Relaxed structures: PdHF6

Biaxial strain was applied to PdHF6 in the (001) plane. Positive strain is tensile. Indices refer to the conventional cell of the ordered crystal (C2/m). The atoms and the rest of the lattice relaxed, so that the only stress is the imposed one.

PdHF6 (C2/m), relaxed in rev-vdW-DF2 (VASP):
{"group": "C2/m", "cell": {"a": 4.999, "b": 8.33, "c": 5.186, "beta": 117.48}, "sites": [["F", "4i", 0.0655, 0.5, 0.7454], ["F", "8j", 0.0425, 0.1592, 0.764], ["H", "2d", 0, 0.5, 0.5], ["Pd", "2a", 0, 0, 0]]}

PdHF6 (C2/m), relaxed in optB88-vdW (SIESTA):
{"group": "C2/m", "cell": {"a": 4.918, "b": 8.209, "c": 5.163, "beta": 117.51}, "sites": [["F", "4i", 0.055, 0.5, 0.7451], ["F", "8j", 0.0392, 0.163, 0.7587], ["H", "2d", 0, 0.5, 0.5], ["Pd", "2a", 0, 0, 0]]}

PdHF6 (C2/m), -1.5% biaxial strain in the (001) plane, relaxed in r2SCAN+D3(BJ) (VASP):
{"group": "C2/m", "cell": {"a": 4.872, "b": 8.07, "c": 5.134, "beta": 117.15}, "sites": [["F", "4i", 0.06, 0.5, 0.7433], ["F", "8j", 0.0428, 0.1624, 0.7626], ["H", "2d", 0, 0.5, 0.5], ["Pd", "2a", 0, 0, 0]]}

PdHF6 (C2/m), -1.5% biaxial strain in the (001) plane, relaxed in rev-vdW-DF2 (VASP):
{"group": "C2/m", "cell": {"a": 4.924, "b": 8.205, "c": 5.185, "beta": 116.99}, "sites": [["F", "4i", 0.0622, 0.5, 0.7439], ["F", "8j", 0.0456, 0.1612, 0.7646], ["H", "2d", 0, 0.5, 0.5], ["Pd", "2a", 0, 0, 0]]}

PdHF6 (C2/m), -1.5% biaxial strain in the (001) plane, relaxed in optB88-vdW (SIESTA):
{"group": "C2/m", "cell": {"a": 4.844, "b": 8.082, "c": 5.161, "beta": 116.88}, "sites": [["F", "4i", 0.0523, 0.5, 0.7437], ["F", "8j", 0.0428, 0.1649, 0.7592], ["H", "2d", 0, 0.5, 0.5], ["Pd", "2a", 0, 0, 0]]}

PdHF6 (C2/m), -0.75% biaxial strain in the (001) plane, relaxed in r2SCAN+D3(BJ) (VASP):
{"group": "C2/m", "cell": {"a": 4.91, "b": 8.132, "c": 5.13, "beta": 117.35}, "sites": [["F", "4i", 0.0618, 0.5, 0.7442], ["F", "8j", 0.0414, 0.1614, 0.7621], ["H", "2d", 0, 0.5, 0.5], ["Pd", "2a", 0, 0, 0]]}

PdHF6 (C2/m), -0.75% biaxial strain in the (001) plane, relaxed in rev-vdW-DF2 (VASP):
{"group": "C2/m", "cell": {"a": 4.962, "b": 8.267, "c": 5.186, "beta": 117.24}, "sites": [["F", "4i", 0.0638, 0.5, 0.7447], ["F", "8j", 0.044, 0.1602, 0.7643], ["H", "2d", 0, 0.5, 0.5], ["Pd", "2a", 0, 0, 0]]}

PdHF6 (C2/m), -0.75% biaxial strain in the (001) plane, relaxed in optB88-vdW (SIESTA):
{"group": "C2/m", "cell": {"a": 4.881, "b": 8.143, "c": 5.157, "beta": 117.13}, "sites": [["F", "4i", 0.0538, 0.5, 0.7446], ["F", "8j", 0.0415, 0.164, 0.759], ["H", "2d", 0, 0.5, 0.5], ["Pd", "2a", 0, 0, 0]]}

PdHF6 (C2/m), +0.75% biaxial strain in the (001) plane, relaxed in r2SCAN+D3(BJ) (VASP):
{"group": "C2/m", "cell": {"a": 4.984, "b": 8.255, "c": 5.128, "beta": 117.83}, "sites": [["F", "4i", 0.0651, 0.5, 0.7458], ["F", "8j", 0.0378, 0.1593, 0.7611], ["H", "2d", 0, 0.5, 0.5], ["Pd", "2a", 0, 0, 0]]}

PdHF6 (C2/m), +0.75% biaxial strain in the (001) plane, relaxed in rev-vdW-DF2 (VASP):
{"group": "C2/m", "cell": {"a": 5.037, "b": 8.392, "c": 5.187, "beta": 117.74}, "sites": [["F", "4i", 0.0671, 0.5, 0.746], ["F", "8j", 0.0408, 0.1581, 0.7636], ["H", "2d", 0, 0.5, 0.5], ["Pd", "2a", 0, 0, 0]]}

PdHF6 (C2/m), +0.75% biaxial strain in the (001) plane, relaxed in optB88-vdW (SIESTA):
{"group": "C2/m", "cell": {"a": 4.955, "b": 8.266, "c": 5.161, "beta": 117.7}, "sites": [["F", "4i", 0.0569, 0.5, 0.7459], ["F", "8j", 0.0384, 0.162, 0.7586], ["H", "2d", 0, 0.5, 0.5], ["Pd", "2a", 0, 0, 0]]}

PdHF6 (C2/m), +1.5% biaxial strain in the (001) plane, relaxed in r2SCAN+D3(BJ) (VASP) (doubtful):
{"group": "C2/m", "cell": {"a": 5.021, "b": 8.316, "c": 5.127, "beta": 118.06}, "sites": [["F", "4i", 0.0669, 0.5, 0.7466], ["F", "8j", 0.0361, 0.1583, 0.7605], ["H", "2d", 0, 0.5, 0.5], ["Pd", "2a", 0, 0, 0]]}

PdHF6 (C2/m), +1.5% biaxial strain in the (001) plane, relaxed in rev-vdW-DF2 (VASP):
{"group": "C2/m", "cell": {"a": 5.074, "b": 8.455, "c": 5.188, "beta": 117.98}, "sites": [["F", "4i", 0.0687, 0.5, 0.7467], ["F", "8j", 0.0391, 0.1571, 0.7631], ["H", "2d", 0, 0.5, 0.5], ["Pd", "2a", 0, 0, 0]]}

PdHF6 (C2/m), +1.5% biaxial strain in the (001) plane, relaxed in optB88-vdW (SIESTA):
{"group": "C2/m", "cell": {"a": 4.992, "b": 8.328, "c": 5.156, "beta": 117.96}, "sites": [["F", "4i", 0.0584, 0.5, 0.7469], ["F", "8j", 0.0354, 0.161, 0.7573], ["H", "2d", 0, 0.5, 0.5], ["Pd", "2a", 0, 0, 0]]}

PdHF6 (C2/m), +1.5% biaxial strain in the (001) plane, other dimensions held, relaxed in r2SCAN+D3(BJ) (VASP):
{"group": "C2/m", "cell": {"a": 5.021, "b": 8.316, "c": 5.146, "beta": 117.95}, "sites": [["F", "4i", 0.0676, 0.5, 0.7458], ["F", "8j", 0.0378, 0.1582, 0.7621], ["H", "2d", 0, 0.5, 0.5], ["Pd", "2a", 0, 0, 0]]}

PdHF6 (C2/m), +1.5% biaxial strain in the (001) plane, other dimensions held, relaxed in rev-vdW-DF2 (VASP):
{"group": "C2/m", "cell": {"a": 5.074, "b": 8.455, "c": 5.202, "beta": 117.83}, "sites": [["F", "4i", 0.0696, 0.5, 0.7461], ["F", "8j", 0.0409, 0.157, 0.7646], ["H", "2d", 0, 0.5, 0.5], ["Pd", "2a", 0, 0, 0]]}

PdHF6 (C2/m), +1.5% biaxial strain in the (001) plane, other dimensions held, relaxed in optB88-vdW (SIESTA):
{"group": "C2/m", "cell": {"a": 4.992, "b": 8.328, "c": 5.178, "beta": 117.83}, "sites": [["F", "4i", 0.0593, 0.5, 0.746], ["F", "8j", 0.0375, 0.1608, 0.759], ["H", "2d", 0, 0.5, 0.5], ["Pd", "2a", 0, 0, 0]]}
